Relaxed structures: MgCd2S2Se

In MgCd2S2Se, every Cd atom was replaced by Zn, Hg or Pb. Each began in the structure of MgCd2S2Se, and the atoms and the lattice relaxed within its symmetry.

MgPb2S2Se (P3m1), unstable to distortion according to a learned potential, relaxed in PBEsol (VASP):
{"group": "P3m1", "cell": {"a": 4.095, "c": 12.564}, "sites": [["Mg", "1a", 0, 0, 0.6729], ["Pb", "1b", "1/3", "2/3", 0.9753], ["Pb", "1c", "2/3", "1/3", 0.3357], ["S", "1b", "1/3", "2/3", 0.7207], ["S", "1c", "2/3", "1/3", 0.0864], ["Se", "1a", 0, 0, 0.4589]]}

MgPb2S2Se (P3m1), held on the lattice of MgCd2S2Se, relaxed in PBEsol (VASP):
{"group": "P3m1", "cell": {"a": 4.143, "c": 10.159}, "sites": [["Mg", "1a", 0, 0, 0.7104], ["Pb", "1b", "1/3", "2/3", 0.9647], ["Pb", "1c", "2/3", "1/3", 0.339], ["S", "1b", "1/3", "2/3", 0.6922], ["S", "1c", "2/3", "1/3", 0.0758], ["Se", "1a", 0, 0, 0.4679]]}
